Relaxed structures: CrCu5

In CrCu5, every Cu atom was replaced by Ni or Ir. Each began in the structure of CrCu5, and the atoms and the lattice relaxed within its symmetry.

CrCu5 (Cmmm), spin-polarized, not the ground state, relaxed in r2SCAN (our DFT code):
{"group": "Cmmm", "cell": {"a": 3.679, "b": 10.833, "c": 3.647}, "sites": [["Cr", "2a", 0, 0, 0], ["Cu", "2c", 0, 0.5, 0.5], ["Cu", "4i", 0, 0.3304, 0], ["Cu", "4j", 0, 0.1703, 0.5]]}

CrCu5 (Cmmm), spin-polarized, not the ground state, relaxed in SOGGA (VASP):
{"group": "Cmmm", "cell": {"a": 3.648, "b": 10.709, "c": 3.599}, "sites": [["Cr", "2a", 0, 0, 0], ["Cu", "2c", 0, 0.5, 0.5], ["Cu", "4i", 0, 0.3319, 0], ["Cu", "4j", 0, 0.1691, 0.5]]}

CrCu5 (Cmmm), spin-polarized, not the ground state, relaxed in r2SCAN+rVV10 (our DFT code):
{"group": "Cmmm", "cell": {"a": 3.662, "b": 10.788, "c": 3.629}, "sites": [["Cr", "2a", 0, 0, 0], ["Cu", "2c", 0, 0.5, 0.5], ["Cu", "4i", 0, 0.3306, 0], ["Cu", "4j", 0, 0.1702, 0.5]]}

CrCu5 (Cmmm), spin-polarized, not the ground state, relaxed in HSEsol (our DFT code):
{"group": "Cmmm", "cell": {"a": 3.672, "b": 10.849, "c": 3.689}, "sites": [["Cr", "2a", 0, 0, 0], ["Cu", "2c", 0, 0.5, 0.5], ["Cu", "4i", 0, 0.3292, 0], ["Cu", "4j", 0, 0.1704, 0.5]]}

CrCu5 (Cmmm), spin-polarized, not the ground state, relaxed in HSE06 (our DFT code):
{"group": "Cmmm", "cell": {"a": 3.723, "b": 11.005, "c": 3.747}, "sites": [["Cr", "2a", 0, 0, 0], ["Cu", "2c", 0, 0.5, 0.5], ["Cu", "4i", 0, 0.329, 0], ["Cu", "4j", 0, 0.1703, 0.5]]}

CrNi5 (Cmmm), spin-polarized, relaxed in r2SCAN (our DFT code):
{"group": "Cmmm", "cell": {"a": 3.506, "b": 10.519, "c": 3.526}, "sites": [["Cr", "2a", 0, 0, 0], ["Ni", "2c", 0, 0.5, 0.5], ["Ni", "4i", 0, 0.3334, 0], ["Ni", "4j", 0, 0.1689, 0.5]]}

CrNi5 (Cmmm), spin-polarized, relaxed in SOGGA (VASP):
{"group": "Cmmm", "cell": {"a": 3.46, "b": 10.365, "c": 3.474}, "sites": [["Cr", "2a", 0, 0, 0], ["Ni", "2c", 0, 0.5, 0.5], ["Ni", "4i", 0, 0.3367, 0], ["Ni", "4j", 0, 0.1661, 0.5]]}

CrNi5 (Cmmm), spin-polarized, relaxed in r2SCAN+rVV10 (our DFT code):
{"group": "Cmmm", "cell": {"a": 3.492, "b": 10.482, "c": 3.513}, "sites": [["Cr", "2a", 0, 0, 0], ["Ni", "2c", 0, 0.5, 0.5], ["Ni", "4i", 0, 0.3336, 0], ["Ni", "4j", 0, 0.1688, 0.5]]}

CrNi5 (Cmmm), spin-polarized, relaxed in HSE06 (our DFT code) (doubtful):
{"group": "Cmmm", "cell": {"a": 3.619, "b": 10.716, "c": 3.645}, "sites": [["Cr", "2a", 0, 0, 0], ["Ni", "2c", 0, 0.5, 0.5], ["Ni", "4i", 0, 0.3297, 0], ["Ni", "4j", 0, 0.1703, 0.5]]}

CrIr5 (Cmmm), spin-polarized, relaxed in SOGGA (VASP):
{"group": "Cmmm", "cell": {"a": 3.782, "b": 11.332, "c": 3.788}, "sites": [["Cr", "2a", 0, 0, 0], ["Ir", "2c", 0, 0.5, 0.5], ["Ir", "4i", 0, 0.3381, 0], ["Ir", "4j", 0, 0.1642, 0.5]]}

CrIr5 (Cmmm), spin-polarized, relaxed in r2SCAN+rVV10 (our DFT code):
{"group": "Cmmm", "cell": {"a": 3.804, "b": 11.43, "c": 3.809}, "sites": [["Cr", "2a", 0, 0, 0], ["Ir", "2c", 0, 0.5, 0.5], ["Ir", "4i", 0, 0.3367, 0], ["Ir", "4j", 0, 0.1654, 0.5]]}

CrIr5 (Cmmm), spin-polarized, relaxed in HSEsol (our DFT code):
{"group": "Cmmm", "cell": {"a": 3.785, "b": 11.37, "c": 3.787}, "sites": [["Cr", "2a", 0, 0, 0], ["Ir", "2c", 0, 0.5, 0.5], ["Ir", "4i", 0, 0.3354, 0], ["Ir", "4j", 0, 0.1664, 0.5]]}

CrIr5 (Cmmm), spin-polarized, relaxed in HSE06 (our DFT code):
{"group": "Cmmm", "cell": {"a": 3.811, "b": 11.455, "c": 3.813}, "sites": [["Cr", "2a", 0, 0, 0], ["Ir", "2c", 0, 0.5, 0.5], ["Ir", "4i", 0, 0.3351, 0], ["Ir", "4j", 0, 0.1667, 0.5]]}

CrIr5 (Cmmm), held on the lattice of CrCu5, relaxed in r2SCAN (our DFT code):
{"group": "Cmmm", "cell": {"a": 3.679, "b": 10.831, "c": 3.648}, "sites": [["Cr", "2a", 0, 0, 0], ["Ir", "2c", 0, 0.5, 0.5], ["Ir", "4i", 0, 0.3381, 0], ["Ir", "4j", 0, 0.1629, 0.5]]}

CrIr5 (Cmmm), held on the lattice of CrCu5, relaxed in PBEsol (our DFT code):
{"group": "Cmmm", "cell": {"a": 3.658, "b": 10.736, "c": 3.606}, "sites": [["Cr", "2a", 0, 0, 0], ["Ir", "2c", 0, 0.5, 0.5], ["Ir", "4i", 0, 0.3378, 0], ["Ir", "4j", 0, 0.1629, 0.5]]}

CrIr5 (Cmmm), held on the lattice of CrCu5, relaxed in SOGGA (VASP):
{"group": "Cmmm", "cell": {"a": 3.648, "b": 10.709, "c": 3.599}, "sites": [["Cr", "2a", 0, 0, 0], ["Ir", "2c", 0, 0.5, 0.5], ["Ir", "4i", 0, 0.3377, 0], ["Ir", "4j", 0, 0.163, 0.5]]}

CrIr5 (Cmmm), held on the lattice of CrCu5, relaxed in r2SCAN+rVV10 (our DFT code):
{"group": "Cmmm", "cell": {"a": 3.662, "b": 10.787, "c": 3.629}, "sites": [["Cr", "2a", 0, 0, 0], ["Ir", "2c", 0, 0.5, 0.5], ["Ir", "4i", 0, 0.338, 0], ["Ir", "4j", 0, 0.163, 0.5]]}

CrIr5 (Cmmm), held on the lattice of CrCu5, relaxed in HSEsol (our DFT code):
{"group": "Cmmm", "cell": {"a": 3.671, "b": 10.85, "c": 3.689}, "sites": [["Cr", "2a", 0, 0, 0], ["Ir", "2c", 0, 0.5, 0.5], ["Ir", "4i", 0, 0.3388, 0], ["Ir", "4j", 0, 0.1626, 0.5]]}

CrIr5 (Cmmm), held on the lattice of CrCu5, relaxed in HSE06 (our DFT code):
{"group": "Cmmm", "cell": {"a": 3.723, "b": 11.006, "c": 3.747}, "sites": [["Cr", "2a", 0, 0, 0], ["Ir", "2c", 0, 0.5, 0.5], ["Ir", "4i", 0, 0.339, 0], ["Ir", "4j", 0, 0.1625, 0.5]]}
